Relaxed structures: ScZrRuPt

In ScZrRuPt, a fraction x of the Pt atoms was replaced by Cu. Every composition used one cell of 12 atoms with 3 of these sites, and the atoms and the lattice relaxed.

ScZrRuPt (I-4m2), relaxed in PBEsol (our DFT code):
{"group": "I-4m2", "cell": {"a": 4.577, "c": 6.514}, "sites": [["Pt", "2d", 0, 0.5, 0.75], ["Ru", "2c", 0, 0.5, 0.25], ["Sc", "2b", 0, 0, 0.5], ["Zr", "2a", 0, 0, 0]]}

ScZrRuPt (I-4m2), relaxed in N12 (VASP):
{"group": "I-4m2", "cell": {"a": 4.591, "c": 6.505}, "sites": [["Pt", "2c", 0, 0.5, 0.25], ["Ru", "2d", 0, 0.5, 0.75], ["Sc", "2a", 0, 0, 0], ["Zr", "2b", 0, 0, 0.5]]}

ScZrRuPt (started in I-4m2), relaxed in r2SCAN (our DFT code):
{"group": "Imm2", "cell": {"a": 4.683, "b": 4.684, "c": 6.372}, "sites": [["Pt", "2b", 0, 0.5, 0.25], ["Ru", "2b", 0, 0.5, 0.7501], ["Sc", "2a", 0, 0, 0], ["Zr", "2a", 0, 0, 0.4999]]}

ScZrRuPt (started in I-4m2), relaxed in HSE06 (our DFT code):
{"group": "Imm2", "cell": {"a": 4.682, "b": 4.683, "c": 6.338}, "sites": [["Pt", "2b", 0, 0.5, 0.2499], ["Ru", "2b", 0, 0.5, 0.7501], ["Sc", "2a", 0, 0, 0], ["Zr", "2a", 0, 0, 0.5]]}

ScZrRuPt (started in I-4m2), relaxed in HSE12s (our DFT code):
{"group": "Imm2", "cell": {"a": 4.676, "b": 4.677, "c": 6.34}, "sites": [["Pt", "2b", 0, 0.5, 0.7501], ["Ru", "2b", 0, 0.5, 0.2499], ["Sc", "2a", 0, 0, 0], ["Zr", "2a", 0, 0, 0.5]]}

Sc3Zr3Ru3CuPt2 (Imm2), relaxed in N12 (VASP):
{"group": "Imm2", "cell": {"a": 4.571, "b": 13.729, "c": 6.489}, "sites": [["Cu", "2b", 0, 0.5, 0.249], ["Pt", "4d", 0, 0.1661, 0.2503], ["Ru", "2b", 0, 0.5, 0.751], ["Ru", "4d", 0, 0.1681, 0.7494], ["Sc", "2a", 0, 0, 0.9965], ["Sc", "4d", 0, 0.3345, 0.002], ["Zr", "2a", 0, 0, 0.5059], ["Zr", "4d", 0, 0.3352, 0.4972]]}

Sc3Zr3Ru3CuPt2 (Imm2), relaxed in r2SCAN (our DFT code):
{"group": "Imm2", "cell": {"a": 4.601, "b": 13.822, "c": 6.524}, "sites": [["Cu", "2a", 0, 0, 0.7515], ["Pt", "4d", 0, 0.3341, 0.7496], ["Ru", "2a", 0, 0, 0.2489], ["Ru", "4d", 0, 0.3318, 0.2506], ["Sc", "2b", 0, 0.5, 0.0039], ["Sc", "4d", 0, 0.1653, 0.9979], ["Zr", "2b", 0, 0.5, 0.4931], ["Zr", "4d", 0, 0.1644, 0.5032]]}

Sc3Zr3Ru3CuPt2 (Imm2), relaxed in HSE06 (our DFT code):
{"group": "Imm2", "cell": {"a": 4.593, "b": 13.807, "c": 6.513}, "sites": [["Cu", "2a", 0, 0, 0.7511], ["Pt", "4d", 0, 0.3348, 0.7497], ["Ru", "2a", 0, 0, 0.2492], ["Ru", "4d", 0, 0.3302, 0.2504], ["Sc", "2b", 0, 0.5, 0.0047], ["Sc", "4d", 0, 0.1649, 0.9975], ["Zr", "2b", 0, 0.5, 0.4925], ["Zr", "4d", 0, 0.1642, 0.5037]]}

Sc3Zr3Ru3CuPt2 (Imm2), relaxed in HSE12s (our DFT code):
{"group": "Imm2", "cell": {"a": 4.592, "b": 13.803, "c": 6.504}, "sites": [["Cu", "2a", 0, 0, 0.7511], ["Pt", "4d", 0, 0.3348, 0.7497], ["Ru", "2a", 0, 0, 0.2493], ["Ru", "4d", 0, 0.33, 0.2504], ["Sc", "2b", 0, 0.5, 0.0047], ["Sc", "4d", 0, 0.1649, 0.9974], ["Zr", "2b", 0, 0.5, 0.4925], ["Zr", "4d", 0, 0.1642, 0.5037]]}

Sc3Zr3Ru3Cu2Pt (Imm2), relaxed in r2SCAN (our DFT code):
{"group": "Imm2", "cell": {"a": 4.601, "b": 13.819, "c": 6.473}, "sites": [["Cu", "4d", 0, 0.1657, 0.2494], ["Pt", "2b", 0, 0.5, 0.2502], ["Ru", "2b", 0, 0.5, 0.7487], ["Ru", "4d", 0, 0.1664, 0.7509], ["Sc", "2a", 0, 0, 0.0021], ["Sc", "4d", 0, 0.3322, 0.9992], ["Zr", "2a", 0, 0, 0.495], ["Zr", "4d", 0, 0.3311, 0.5025]]}

ScZrRuCu (Imm2), relaxed in PBEsol (our DFT code):
{"group": "Imm2", "cell": {"a": 4.539, "b": 4.54, "c": 6.431}, "sites": [["Cu", "2b", 0, 0.5, 0.75], ["Ru", "2b", 0, 0.5, 0.25], ["Sc", "2a", 0, 0, 0.9999], ["Zr", "2a", 0, 0, 0.5002]]}

ScZrRuCu (Imm2), relaxed in N12 (VASP):
{"group": "Imm2", "cell": {"a": 4.555, "b": 4.556, "c": 6.452}, "sites": [["Cu", "2b", 0, 0.5, 0.75], ["Ru", "2b", 0, 0.5, 0.25], ["Sc", "2a", 0, 0, 0.0001], ["Zr", "2a", 0, 0, 0.4999]]}

ScZrRuCu (Imm2), relaxed in r2SCAN (our DFT code):
{"group": "Imm2", "cell": {"a": 4.579, "b": 4.579, "c": 6.486}, "sites": [["Cu", "2b", 0, 0.5, 0.75], ["Ru", "2b", 0, 0.5, 0.2499], ["Sc", "2a", 0, 0, 0.9999], ["Zr", "2a", 0, 0, 0.5002]]}

ScZrRuCu (Imm2), relaxed in HSE06 (our DFT code):
{"group": "Imm2", "cell": {"a": 4.579, "b": 4.581, "c": 6.487}, "sites": [["Cu", "2b", 0, 0.5, 0.7501], ["Ru", "2b", 0, 0.5, 0.25], ["Sc", "2a", 0, 0, 0.0001], ["Zr", "2a", 0, 0, 0.4998]]}

ScZrRuCu (Imm2), relaxed in HSE12s (our DFT code):
{"group": "Imm2", "cell": {"a": 4.581, "b": 4.582, "c": 6.487}, "sites": [["Cu", "2b", 0, 0.5, 0.7501], ["Ru", "2b", 0, 0.5, 0.25], ["Sc", "2a", 0, 0, 0.0001], ["Zr", "2a", 0, 0, 0.4998]]}
